Relaxed structures: PbTiO3

Biaxial strain was applied to PbTiO3 in the (110) plane. Positive strain is tensile. The atoms and the rest of the lattice relaxed, so that the only stress is the imposed one.

PbTiO3 (P4mm), -0.5% biaxial strain in the (110) plane, relaxed in PBEsol (VASP):
{"group": "Cmm2", "cell": {"a": 5.453, "b": 5.495, "c": 4.172}, "sites": [["O", "2b", 0, 0.5, 0.0041], ["O", "4c", 0.25, 0.25, 0.4974], ["Pb", "2a", 0, 0, 0.1137], ["Ti", "2b", 0, 0.5, 0.5777]]}

PbTiO3 (P4mm), -1% biaxial strain in the (110) plane, relaxed in PBEsol (VASP):
{"group": "Cmm2", "cell": {"a": 5.425, "b": 5.511, "c": 4.151}, "sites": [["O", "2b", 0, 0.5, 0.0062], ["O", "4c", 0.25, 0.25, 0.4983], ["Pb", "2a", 0, 0, 0.1108], ["Ti", "2b", 0, 0.5, 0.5767]]}

PbTiO3 (P4mm), -1.5% biaxial strain in the (110) plane, relaxed in PBEsol (VASP) (doubtful):
{"group": "Cmm2", "cell": {"a": 5.398, "b": 5.528, "c": 4.13}, "sites": [["O", "2b", 0, 0.5, 0.0082], ["O", "4c", 0.25, 0.25, 0.4992], ["Pb", "2a", 0, 0, 0.1079], ["Ti", "2b", 0, 0.5, 0.5756]]}

PbTiO3 (P4mm), -1.5% biaxial strain in the (110) plane, other dimensions held, relaxed in PBEsol (VASP):
{"group": "Cmm2", "cell": {"a": 5.398, "b": 5.48, "c": 4.13}, "sites": [["O", "2b", 0, 0.5, 0.0093], ["O", "4c", 0.25, 0.25, 0.4994], ["Pb", "2a", 0, 0, 0.1058], ["Ti", "2b", 0, 0.5, 0.5762]]}
